Tetragonal Mn2CoGaN from first principles

The starting structure is that of Mn3GaN (Pm-3m), with 1/3 of the Mn replaced by Co in one ordered arrangement.

PBE: plane-wave DFT (Quantum ESPRESSO), gave the structure
PET-OMat-S: machine-learned potential, relaxed for itself

Computing times, on virtual CPUs of a shared server
Method | k-points | One run
PBE (Quantum ESPRESSO) | 10×10×9 | 2.4 min on 8 CPUs
PET-OMat-S | n/a | under 1 s on 1 CPU
One run is the wall time to compute the 5-atom cell from scratch, at fixed geometry with those k-points, plus any analysis of its bands, orbitals and charges, which differs between methods.

The density of states is a broadened average over interpolated bands, and can be 20% or more from the value at the Fermi level itself. The formation energy's elemental references include antiferromagnetic fcc Mn. Bulk Mn2CoGaN was computed with parallel spins. At its relaxed geometry under PBE, one antiparallel start ends about 50 meV per magnetic atom higher, and no other order was tried. The k-mesh alone can make changes of about 3% in the density of states, so its trend here is hardly resolved.

Tetragonal, P4/mmm (No. 123), with a = 3.751 Å, c = 3.813 Å
N 1d (1/2, 1/2, 1/2)
Mn 2e (0, 1/2, 1/2)
Co 1c (1/2, 1/2, 0)
Ga 1a (0, 0, 0)

Property | PBE | PET-OMat-S
Formation energy (eV/atom) | −0.253 | −0.299
Spin moment per atom (μB) | 0.55 | n/a
Volume per atom (Å³) | 10.73 | 10.75
Bulk modulus (GPa) | n/a | 178
Density of states at E_F (states/eV per atom) | 0.85 | n/a

It has no band gap in PBE, and the states at the Fermi level are mainly Mn d and Co d.

At 0 K, PET-OMat-S finds no imaginary vibration in a supercell of 40 atoms.